TiNbSi2 (Pmc21)

The starting structure is a calculated one from the Alexandria database (agm003636497).

r2SCAN: meta-GGA DFT (our DFT code), gave the structure
PBEsol: plane-wave DFT (our DFT code), relaxed for itself

Computing times, on virtual CPUs of a shared AMD EPYC server
Method | k-points | One run
r2SCAN (our DFT code) | 11×8×6 | 1.8 min on 1 CPU
PBEsol (our DFT code) | 11×8×6 | 70 s on 1 CPU
TPSS (VASP) | 11×8×6 | not given
HSE06 (our DFT code) | 9×7×5 | 80 s on 4 CPUs
One run is the wall time to compute the 8-atom cell from scratch, at fixed geometry with those k-points, plus any analysis of its bands, orbitals and charges, which differs between methods.

The resistivity is only the part that phonons cause in a perfect, ordered crystal, by the Boltzmann equation with harmonic phonons and no thermal expansion. In tests, half of 74 compounds measured 1.1 to 2 times r2SCAN's value, or 1.2 to 2.1 times PBEsol's, in part from their defects. A quarter measured more, carbides often several times as much, and a few about a third less than was computed. The mean over directions is the inverse of the mean conductivity, and is near a polycrystal's value.

Formation energy (eV/atom): r2SCAN gives −0.715, PBEsol gives −0.758
Volume per atom (Å³): r2SCAN gives 15.04, PBEsol gives 14.82
Resistivity from phonons at 300 K (mean over directions), in μΩ cm: r2SCAN gives 34.5, PBEsol gives 32.9
Bulk modulus (GPa): PBEsol gives 178

It has no band gap in r2SCAN, and the states at the Fermi level are mainly Ti d and Nb d. It has none in HSE06 either.

At 0 K, r2SCAN finds no imaginary vibration in a supercell of 128 atoms.

data_TiNbSi2
_symmetry_space_group_name_H-M 'Pmc21'
_symmetry_Int_Tables_number 26
_cell_length_a 3.686
_cell_length_b 5.02
_cell_length_c 6.501
_cell_angle_alpha 90
_cell_angle_beta 90
_cell_angle_gamma 90
loop_
_atom_site_label
_atom_site_fract_x
_atom_site_fract_y
_atom_site_fract_z
Si1 0 0.613 0.1328
Si2 0.5 0.1056 0.7209
Ti1 0 0.122 0.9997
Nb1 0.5 0.3773 0.3517